Crystal record: BiSc3N4 (C2/m)

BiSc3N4 was modelled from YSc3N4 (C2/m; itself made from ScN by substitution) by replacing Y by Bi.

VASP relaxed the cell in PBEsol, with PBE PAW potentials (N, Sc_sv, Bi_d), a 520 eV cutoff, Gaussian smearing of 0.02 eV. That geometry also served for the hybrid PBE0 (VASP). A copy was also relaxed with the machine-learned potential PET-OMAD-S.

Computing times, on virtual CPUs of a shared server
Method | k-points | One run
PBEsol (VASP) | 8×8×4 | 4.4 min on 1 CPU
PBE0 (VASP) | 4×4×3 | 18 min on 8 CPUs
PET-OMAD-S | n/a | under 1 s on 1 CPU
One run is the wall time to compute the 8-atom cell from scratch, at fixed geometry with those k-points, plus any analysis of its bands, orbitals and charges, which differs between methods.

The PBE0 k-mesh misses a band edge, which was reached by a step of 0.39 eV along the PBEsol bands. Spin-orbit coupling is left out of the properties listed below, though the crystal holds Bi. In PBEsol, the valence edge lies off the points of symmetry and was only roughly located, which at times puts the hole mass 10% or more off.

The crystal is monoclinic (C2/m). Its primitive cell in POSCAR format:
BiSc3N4
1.0
5.4422 -1.6262 -0.0224
5.4422 1.6262 -0.0224
-1.0126 0 5.6654
N Sc Bi
4 3 1
Direct
0.8603 0.8603 0.1461
0.1397 0.1397 0.8539
0.3727 0.3727 0.6035
0.6273 0.6273 0.3965
0.7481 0.7481 0.7415
0 0 0.5
0.2519 0.2519 0.2585
0.5 0.5 0

Property | Method and value
Band gap (eV) | PBEsol gives 0.56, PBE0 gives 2.10
Formation energy (eV/atom) | PBEsol gives −1.291, PET-OMAD-S gives −1.303
Volume per atom (Å³) | PBEsol gives 12.53, PET-OMAD-S gives 12.47
Bulk modulus (GPa) | PET-OMAD-S gives 169
Harmonic-mean electron mass (m_e) | PBEsol gives 0.529
Harmonic-mean hole mass (m_e) | PBEsol gives 0.40

In PBEsol the gap is indirect; the valence edge is mainly N p; the conduction edge is mainly Sc d.

At 0 K, PBEsol finds no imaginary vibration at the zone centre.